Computed properties of Rb4SnGe3Sb2Bi2 (Cm)

Rb4SnGe3Sb2Bi2 was built from Rb2Sn2SbBi (P3m1) by replacing 75% of the Sn by Ge in an ordered pattern.

Structure relaxed by PBEsol in a DFT program. Relaxed separately: the hybrid HSE06 and the machine-learned potential PET-OMat-S+D3(BJ).

Computing times, on virtual CPUs of a shared Intel Xeon server
Method | k-points | One run
PBEsol | 6×6×6 | 2.4 min on 4 CPUs
r2SCAN | 6×6×6 | 3.1 min on 2 CPUs
HISS | 4×4×4 | 2 min on 6 CPUs
HSE06 | 4×4×4 | 1.7 min on 6 CPUs
PET-OMat-S+D3(BJ) | n/a | under 1 s on 1 CPU
One run is the wall time to compute the 12-atom cell from scratch, at fixed geometry with those k-points, plus any analysis of its bands, orbitals and charges, which differs between methods. Semilocal runs correct the energies, forces and stresses of HISS and HSE06 for a coarse k-mesh, and a single run's time leaves them out.

Spin-orbit coupling is left out of the properties listed below, though the crystal holds Bi and Sb. The HSE06 k-mesh is coarse, which can put its gap about 0.1 eV off.

The crystal is monoclinic (Cm). Its primitive cell in extended XYZ format, in Å:
12
Lattice="-4.2934 0 0 0 7.3936 -0.0003 2.1467 -3.6963 -13.3832" pbc="T T T"
Rb -2.147 3.661 -13.367
Rb -2.147 3.737 -0.075
Rb -2.147 -1.239 -6.958
Rb 0 2.472 -6.826
Ge 0 -2.453 -9.469
Ge -2.147 1.248 -9.428
Ge 0 4.939 -2.676
Sn -2.147 1.196 -2.691
Sb -2.147 -1.208 -10.734
Sb 0 2.46 -10.707
Bi -2.147 3.798 -4.078
Bi 0 -0.123 -4.177

Band gap (eV): PBEsol gives 0.14, HSE06 gives 0.28
Formation energy (eV/atom): PBEsol gives −0.216, HSE06 gives −0.238, PET-OMat-S+D3(BJ) gives −0.204
Volume per atom (Å³): PBEsol gives 35.40, HSE06 gives 36.46, PET-OMat-S+D3(BJ) gives 35.88
Bulk modulus (GPa): PBEsol gives 25, PET-OMat-S+D3(BJ) gives 24
Shear modulus (GPa): PBEsol gives 14, PET-OMat-S+D3(BJ) gives 13
Debye temperature from elasticity (K): PBEsol gives 166, PET-OMat-S+D3(BJ) gives 160

At 0 K, PBEsol finds no imaginary vibration at the zone centre. Its PBEsol energy of mixing from Rb2Sn2SbBi and Rb2Ge2SbBi in the P3m1 structure is +9 meV/atom.